Orthorhombic KRbSr2Cl6 from first principles

This crystal was modelled from RbSrCl3 (P4/mbm) by replacing 50% of the Rb by K in an ordered pattern.

We optimised the atoms and lattice with plane-wave r2SCAN in VASP, keeping the symmetry. We then ran the hybrid HSE06@PBE (GPAW) on the result. For comparison we relaxed it with PBE (VASP).

Computing times, on virtual CPUs of a shared server
Method | k-points | One run
r2SCAN (VASP) | 4×4×5 | not given
r2SCAN (GPAW) | 4×4×5 | 3.5 min on 8 CPUs
PBE (VASP) | 4×4×5 | not given
rSCAN (Quantum ESPRESSO) | 4×4×5 | not given
HSE06@PBE (GPAW) | 2×2×3 | 70 s on 2 CPUs
One run is the wall time to compute the 10-atom cell from scratch, at fixed geometry with those k-points, plus any analysis of its bands, orbitals and charges, which differs between methods.

A machine-learned potential finds that this structure, once disturbed, distorts and gains at least 24 meV per atom.

The crystal is orthorhombic (Cmmm). Its primitive cell in JSON:
{"lattice_angstrom": [[7.6823, -0.0043, 0.0], [-0.0043, 7.6823, 0.0], [0.0, 0.0, 5.6875]], "species": ["Cl", "Cl", "Cl", "Cl", "Cl", "Cl", "K", "Rb", "Sr", "Sr"], "fractional": [[0.0, 0.0, 0.0], [0.5, 0.5, 0.0], [0.6661, 0.1661, 0.5], [0.3339, 0.8339, 0.5], [0.1691, 0.3309, 0.5], [0.8309, 0.6691, 0.5], [0.5, 0.0, 0.0], [0.0, 0.5, 0.0], [0.0, 0.0, 0.5], [0.5, 0.5, 0.5]]}

Property | Method and value
Band gap (eV) | r2SCAN gives 5.50, HSE06@PBE gives 6.11, PBE gives 4.81
Formation energy (eV/atom) | r2SCAN gives −2.555, PBE gives −2.284
Volume per atom (Å³) | r2SCAN gives 33.57, PBE gives 34.59
Bulk modulus (GPa) | PBE gives 20
Harmonic-mean electron mass (m_e) | r2SCAN gives 0.456, PBE gives 0.454
Mean electronic permittivity | PBE gives 2.47

In r2SCAN the gap is direct; the valence edge is mainly Cl p.

At 0 K, PBE finds it unstable, with imaginary vibration at the zone centre (down to 39i cm⁻¹).